Monoclinic Pb2SSe from first principles

The starting structure is that of PbS (Fm-3m), with 1/2 of the S replaced by Se in one ordered arrangement.

The geometry is from PBE (VASP, 450 eV cutoff) under symmetry constraints. Values from the machine-learned potential MACE-MPA-0 follow a separate relaxation.

Computing times, on virtual CPUs of a shared server
Method | k-points | One run
PBE (VASP) | 3×6×3 | 4.1 min on 8 CPUs
MACE-MPA-0 | n/a | under 1 s on 1 CPU
One run is the wall time to compute the 16-atom cell from scratch, at fixed geometry with those k-points, plus any analysis of its bands, orbitals and charges, which differs between methods.

Spin-orbit coupling is left out of the properties listed below, though the crystal holds Pb. The formation energy's elemental references include the S8 molecule.

{"space_group": "P21/m (No. 11)", "abc_angstrom": [10.585, 4.323, 10.587], "angles": [90, 109.47, 90], "sites": [["S", "2e", 0.1907, 0.25, 0.0605], ["S", "2e", 0.5646, 0.75, 0.1845], ["Se", "2e", 0.0598, 0.75, 0.69], ["Se", "2e", 0.3147, 0.75, 0.4345], ["Pb", "2e", 0.4382, 0.25, 0.303], ["Pb", "2e", 0.0642, 0.75, 0.1792], ["Pb", "2e", 0.6841, 0.25, 0.0591], ["Pb", "2e", 0.1919, 0.25, 0.5669]]}

At 0 K, MACE-MPA-0 finds no imaginary vibration in a supercell of 64 atoms.

Property | Method and value
Band gap (eV) | PBE gives 0.46
Formation energy (eV/atom) | PBE gives −0.553, MACE-MPA-0 gives −0.558
Volume per atom (Å³) | PBE gives 28.55, MACE-MPA-0 gives 28.75
Bulk modulus (GPa) | MACE-MPA-0 gives 46

In PBE the gap is direct; the valence edge is mainly Se p, Pb s and S p; the conduction edge is mainly Pb p.

The measured band gap is 0.325 eV at 300 K (quoted by Dudarev, 2023; on samples of about this composition whose sites are disordered), while PBE gives 0.46 eV.